Cubic RbCuH2 from first principles

This crystal was modelled from KCuH2 (I-42d) by replacing K by Rb.

Structure relaxed by HSE06 in the program VASP. Also run on that structure: MN12-L (VASP). Relaxed separately: r2SCAN (VASP) and the machine-learned potential MACE-MPA-0.

Computing times, on virtual CPUs of a shared Intel Xeon server
Method | k-points | One run
HSE06 (VASP) | 3×3×3 | 4.9 min on 1 CPU
r2SCAN (VASP) | 6×6×6 | 2.8 min on 1 CPU
MN12-L (VASP) | 6×6×6 | 20 min on 1 CPU
DD-r2SCANH (VASP) | 4×4×4 | 76 s on 12 CPUs
MACE-MPA-0 | n/a | under 1 s on 1 CPU
One run is the wall time to compute the 8-atom cell from scratch, at fixed geometry with those k-points, plus any analysis of its bands, orbitals and charges, which differs between methods. One run of DD-r2SCANH (VASP) leaves out the run for its permittivity. Semilocal runs correct the energies, forces and stresses of HSE06 (VASP) for a coarse k-mesh, and a single run's time leaves them out.

MN12-L is a nonseparable meta-GGA of the Minnesota family, fitted to molecules and solids. MN12-L typically makes a semiconductor's gap 0.8 eV too narrow. The HSE06 k-mesh is coarse, which can put its gap about 0.05 eV off.

The crystal is cubic (Fd-3m). Its primitive cell in extended XYZ format, in Å:
8
Lattice="-2.7722 2.7722 3.9205 2.7722 -2.7722 3.9205 2.7722 2.7722 -3.9205" pbc="T T T"
H 2.772 1.386 0.98
H 1.386 2.772 -0.98
H 0 1.386 4.901
H 1.386 0 2.94
Rb 0 0 0
Rb 0 2.772 1.96
Cu 0 0 3.921
Cu 2.772 0 1.96

At 0 K, PBEsol in the program GPAW finds no imaginary vibration at the zone centre, though local-orbital LDA in the program SIESTA finds it unstable, with imaginary vibration at the zone centre (down to 34i cm⁻¹).

Property | Method and value
Band gap (eV) | HSE06 gives 3.61, r2SCAN gives 2.42, MN12-L gives 2.31
Formation energy (eV/atom) | HSE06 gives −0.118, r2SCAN gives −0.141, MACE-MPA-0 gives −0.116
Volume per atom (Å³) | HSE06 gives 15.07, r2SCAN gives 14.62, MACE-MPA-0 gives 15.52
Bulk modulus (GPa) | HSE06 gives 38, r2SCAN gives 41, MACE-MPA-0 gives 37
Harmonic-mean electron mass (m_e) | r2SCAN gives 0.245, MN12-L gives 0.252
Harmonic-mean hole mass (m_e) | r2SCAN gives 0.76, MN12-L gives 0.81

In HSE06 the valence edge is mainly Cu d. Local-orbital LDA in the program SIESTA disagrees on the volume per atom, giving 13.47 Å³.